Crystal record: Li4CuFeO4 (P2/m)

This crystal was derived from Li4CuMnO4 (P2/m; itself made from Li2MnO2 by substitution) by replacing Mn by Fe.

How was it computed?
The geometry is from PBE (VASP, 520 eV cutoff) under symmetry constraints. Single-point runs followed with local-orbital LDA+U (GPAW; U = 3.3 eV on Co 3d, U = 5.0 eV on Cu 3d, U = 4.0 eV on Fe 3d, U = 3.9 eV on Mn 3d) and r2SCAN+rVV10 (VASP). Values from the machine-learned potential MACE-MPA-0 follow a separate relaxation.

Computing times, on virtual CPUs of a shared server
Method | k-points | One run
PBE (VASP) | 6×11×5 | not given
LDA+U (GPAW) | 6×11×5 | 48 min on 2 CPUs
r2SCAN+rVV10 (VASP) | 6×11×5 | not given
MACE-MPA-0 | n/a | under 1 s on 1 CPU
One run is the wall time to compute the 10-atom cell from scratch, at fixed geometry with those k-points, plus any analysis of its bands, orbitals and charges, which differs between methods.

The density of states is a broadened average over interpolated bands, and can be 20% or more from the value at the Fermi level itself. The spins were started parallel, and another order may lie lower.

What does the calculation predict?
Formation energy (eV/atom): PBE gives −1.441
Spin moment per atom (μB): PBE gives 0.30, LDA+U gives 0.48, r2SCAN+rVV10 gives 0.34
Volume per atom (Å³): PBE gives 9.65, MACE-MPA-0 gives 10.03
Bulk modulus (GPa): MACE-MPA-0 gives 76
Density of states at E_F (states/eV per atom): PBE gives 0.21, LDA+U gives 0.14, r2SCAN+rVV10 gives 0.32

It has no band gap in PBE, and the states at the Fermi level are mainly Fe d and Cu d.

What is known of its stability?
At 0 K, MACE-MPA-0 finds no imaginary vibration in a supercell of 40 atoms.

Where are the atoms?
The crystal is monoclinic (P2/m). Its primitive cell in POSCAR format:
Li4CuFeO4
1.0
5.3191 0 0.8097
0 2.7866 0
0.8338 0 6.6371
Li O Fe Cu
4 4 1 1
Direct
0.6491 0.5 0.8345
0.3555 0 0.6834
0.6445 0 0.3166
0.3509 0.5 0.1655
0.7505 0 0.5904
0.2739 0.5 0.8985
0.7261 0.5 0.1015
0.2495 0 0.4096
0 0.5 0.5
0 0 0